Relaxed structures: MnFe3Ni2

The amount of Cu in MnFe3Ni2 was varied, by putting it in place of one Ni atom in cells of 24 and 12 atoms. In each cell the atoms and the lattice relaxed.

Cu substituting for Ni in MnFe3Ni2 (P4/mmm), 12.5% Cu, spin-polarized, relaxed in PBEsol (VASP) (doubtful):
{"group": "I4mm", "cell": {"a": 4.906, "c": 21.223}, "sites": [["Cu", "2a", 0, 0, 0.6658], ["Fe", "8c", 0.248, 0.248, 0.0811], ["Fe", "8c", 0.2488, 0.2488, 0.2507], ["Fe", "8c", 0.25, 0.25, 0.418], ["Mn", "2a", 0, 0, 0.5002], ["Mn", "2a", 0, 0, 0.9998], ["Mn", "4b", 0, 0.5, 0.4996], ["Ni", "2a", 0, 0, 0.1659], ["Ni", "2a", 0, 0, 0.3346], ["Ni", "2a", 0, 0, 0.8343], ["Ni", "4b", 0, 0.5, 0.1661], ["Ni", "4b", 0, 0.5, 0.3343]]}

Cu substituting for Ni in MnFe3Ni2 (P4/mmm), 25% Cu, spin-polarized, relaxed in PBEsol (VASP) (doubtful):
12
Lattice="-2.4518 2.4518 0 -2.4518 -2.4518 0 2.4518 0 10.6736" pbc="T T T"
Fe -2.452 0 0.034
Fe 0 0 0.034
Ni -1.226 -1.226 1.807
Ni -1.226 1.226 1.812
Fe -2.452 0 3.587
Fe 0 0 3.587
Mn -1.226 -1.226 5.337
Mn -1.226 1.226 5.318
Fe -2.452 0 7.046
Fe 0 0 7.046
Cu -1.226 -1.226 8.876
Ni -1.226 1.226 8.883
